Relaxed structures: FeNbSe4

Biaxial strain was applied to FeNbSe4 in the (100) plane. Positive strain is tensile. Indices refer to the conventional cell of the ordered crystal (Cm). On the hexagonal axes of the simpler crystal in which Fe and Nb aren't told apart, (100) is of the type {0001}. The atoms and the rest of the lattice relaxed, so that the only stress is the imposed one.

FeNbSe4 (Cm), -1% biaxial strain in the (100) plane, relaxed in PBE+D3(BJ):
{"group": "Cm", "cell": {"a": 12.739, "b": 3.343, "c": 5.515, "beta": 98.33}, "sites": [["Fe", "2a", 0.0001, 0.5, 0.8393], ["Nb", "2a", 0.0005, 0, 0.3189], ["Se", "2a", 0.1201, 0, 0.7265], ["Se", "2a", 0.1359, 0.5, 0.1975], ["Se", "2a", 0.366, 0, 0.1059], ["Se", "2a", 0.3784, 0.5, 0.6456]]}

FeNbSe4 (Cm), -0.5% biaxial strain in the (100) plane, relaxed in PBE+D3(BJ):
{"group": "Cm", "cell": {"a": 12.695, "b": 3.359, "c": 5.543, "beta": 98.38}, "sites": [["Fe", "2a", 0.0001, 0.5, 0.8393], ["Nb", "2a", 0.0005, 0, 0.319], ["Se", "2a", 0.1201, 0, 0.7263], ["Se", "2a", 0.1358, 0.5, 0.1974], ["Se", "2a", 0.3661, 0, 0.106], ["Se", "2a", 0.3785, 0.5, 0.6457]]}

FeNbSe4 (Cm), +0.5% biaxial strain in the (100) plane, relaxed in PBE+D3(BJ):
{"group": "Cm", "cell": {"a": 12.607, "b": 3.393, "c": 5.599, "beta": 98.49}, "sites": [["Fe", "2a", 0.0001, 0.5, 0.8394], ["Nb", "2a", 0.0005, 0, 0.3193], ["Se", "2a", 0.12, 0, 0.7259], ["Se", "2a", 0.1357, 0.5, 0.1971], ["Se", "2a", 0.3663, 0, 0.1061], ["Se", "2a", 0.3785, 0.5, 0.6458]]}

FeNbSe4 (Cm), +1% biaxial strain in the (100) plane, relaxed in PBE+D3(BJ):
{"group": "Cm", "cell": {"a": 12.562, "b": 3.41, "c": 5.627, "beta": 98.55}, "sites": [["Fe", "2a", 0.0001, 0.5, 0.8394], ["Nb", "2a", 0.0005, 0, 0.3195], ["Se", "2a", 0.12, 0, 0.7257], ["Se", "2a", 0.1356, 0.5, 0.197], ["Se", "2a", 0.3664, 0, 0.1061], ["Se", "2a", 0.3784, 0.5, 0.6459]]}

FeNbSe4 (Cm), +1% biaxial strain in the (100) plane, other dimensions held, relaxed in PBE+D3(BJ):
{"group": "Cm", "cell": {"a": 12.654, "b": 3.41, "c": 5.627, "beta": 98.52}, "sites": [["Fe", "2a", 0.0001, 0.5, 0.8396], ["Nb", "2a", 0.0004, 0, 0.3194], ["Se", "2a", 0.1192, 0, 0.7257], ["Se", "2a", 0.1348, 0.5, 0.1967], ["Se", "2a", 0.3671, 0, 0.1062], ["Se", "2a", 0.3794, 0.5, 0.6461]]}
